Relaxed structures: MgAu

The outermost plane of Mg on both faces of a (110) film of MgAu was replaced by Zn, Y or Cd. The film has 8 atoms in its cell. They relaxed, at the in-plane lattice that an earlier step gave it.

A (110) film of MgAu, about 9 Å thick, relaxed in PBEsol (Quantum ESPRESSO):
8
Lattice="3.2608 0 0 0 4.6114 0 0 0 19.9068" pbc="T T F"
Mg 0 2.306 6.402
Au 1.63 0 6.645
Au 1.63 2.306 8.725
Mg 0 0 8.87
Mg 0 2.306 11.037
Au 1.63 0 11.182
Au 1.63 2.306 13.262
Mg 0 0 13.505

A (110) film of MgAu, about 9 Å thick, with Zn for the outermost Mg, relaxed in PBEsol (Quantum ESPRESSO):
8
Lattice="3.2608 0 0 0 4.6114 0 0 0 20.1054" pbc="T T F"
Au 1.63 0 6.68
Zn 0 2.306 6.786
Mg 0 0 8.855
Au 1.63 2.306 8.99
Au 1.63 0 11.115
Mg 0 2.306 11.25
Zn 0 0 13.32
Au 1.63 2.306 13.426

A (110) film of MgAu, about 9 Å thick, with Y for the outermost Mg, relaxed in PBEsol (Quantum ESPRESSO):
8
Lattice="3.2608 0 0 0 4.6114 0 0 0 20.1054" pbc="T T F"
Y 0 2.306 6.171
Au 1.63 0 6.726
Au 1.63 2.306 8.691
Mg 0 0 9.026
Mg 0 2.306 11.08
Au 1.63 0 11.414
Au 1.63 2.306 13.379
Y 0 0 13.934

A (110) film of MgAu, about 9 Å thick, with Cd for the outermost Mg, relaxed in PBEsol (Quantum ESPRESSO):
8
Lattice="3.2608 0 0 0 4.6114 0 0 0 20.1054" pbc="T T F"
Cd 0 2.306 6.531
Au 1.63 0 6.585
Mg 0 0 8.802
Au 1.63 2.306 9.066
Au 1.63 0 11.04
Mg 0 2.306 11.304
Au 1.63 2.306 13.521
Cd 0 0 13.574
